Relaxed structures: NaC

In NaC, every Na atom was replaced by K, Rb or Cs. Each began in the structure of NaC, and the atoms and the lattice relaxed within its symmetry.

NaC (Immm), relaxed in LDA (GPAW):
{"group": "Immm", "cell": {"a": 4.012, "b": 5.312, "c": 6.168}, "sites": [["C", "4g", 0, 0.3821, 0], ["Na", "4i", 0, 0, 0.2443]]}

NaC (Immm), relaxed in BEEF-vdW (VASP):
{"group": "Immm", "cell": {"a": 4.179, "b": 5.433, "c": 6.381}, "sites": [["C", "4g", 0, 0.3839, 0], ["Na", "4i", 0, 0, 0.2449]]}

KC (Immm), relaxed in HSE06 (VASP):
{"group": "Immm", "cell": {"a": 4.783, "b": 6.028, "c": 7.338}, "sites": [["C", "4g", 0, 0.3958, 0], ["K", "4i", 0, 0, 0.2489]]}

KC (Immm), relaxed in r2SCAN (VASP):
{"group": "Immm", "cell": {"a": 4.75, "b": 6.035, "c": 7.327}, "sites": [["C", "4g", 0, 0.3956, 0], ["K", "4i", 0, 0, 0.249]]}

KC (Immm), relaxed in BEEF-vdW (VASP):
{"group": "Immm", "cell": {"a": 4.837, "b": 6.098, "c": 7.445}, "sites": [["C", "4g", 0, 0.3962, 0], ["K", "4i", 0, 0, 0.249]]}

KC (Immm), relaxed in WC (SIESTA):
{"group": "Immm", "cell": {"a": 4.729, "b": 6.0, "c": 7.265}, "sites": [["C", "4g", 0, 0.3919, 0], ["K", "4i", 0, 0, 0.2485]]}

RbC (Immm), relaxed in BEEF-vdW (VASP):
{"group": "Immm", "cell": {"a": 5.089, "b": 6.367, "c": 7.861}, "sites": [["C", "4g", 0, 0.4004, 0], ["Rb", "4i", 0, 0, 0.2493]]}

RbC (Immm), relaxed in WC (SIESTA):
{"group": "Immm", "cell": {"a": 4.952, "b": 6.231, "c": 7.608}, "sites": [["C", "4g", 0, 0.3957, 0], ["Rb", "4i", 0, 0, 0.2491]]}

CsC (Immm), relaxed in HSE06 (VASP):
{"group": "Immm", "cell": {"a": 5.325, "b": 6.561, "c": 8.159}, "sites": [["C", "4g", 0, 0.404, 0], ["Cs", "4i", 0, 0, 0.2488]]}

CsC (Immm), relaxed in PBEsol (Quantum ESPRESSO):
{"group": "Immm", "cell": {"a": 5.209, "b": 6.444, "c": 7.978}, "sites": [["C", "4g", 0, 0.4015, 0], ["Cs", "4i", 0, 0, 0.2483]]}

CsC (Immm), relaxed in r2SCAN (VASP):
{"group": "Immm", "cell": {"a": 5.298, "b": 6.57, "c": 8.167}, "sites": [["C", "4g", 0, 0.4039, 0], ["Cs", "4i", 0, 0, 0.2486]]}

CsC (Immm), relaxed in LDA (GPAW):
{"group": "Immm", "cell": {"a": 5.081, "b": 6.341, "c": 7.816}, "sites": [["C", "4g", 0, 0.4008, 0], ["Cs", "4i", 0, 0, 0.2472]]}

CsC (Immm), relaxed in BEEF-vdW (VASP):
{"group": "Immm", "cell": {"a": 5.356, "b": 6.673, "c": 8.324}, "sites": [["C", "4g", 0, 0.4049, 0], ["Cs", "4i", 0, 0, 0.2483]]}

CsC (Immm), relaxed in WC (SIESTA):
{"group": "Immm", "cell": {"a": 5.171, "b": 6.469, "c": 7.952}, "sites": [["C", "4g", 0, 0.3993, 0], ["Cs", "4i", 0, 0, 0.2481]]}
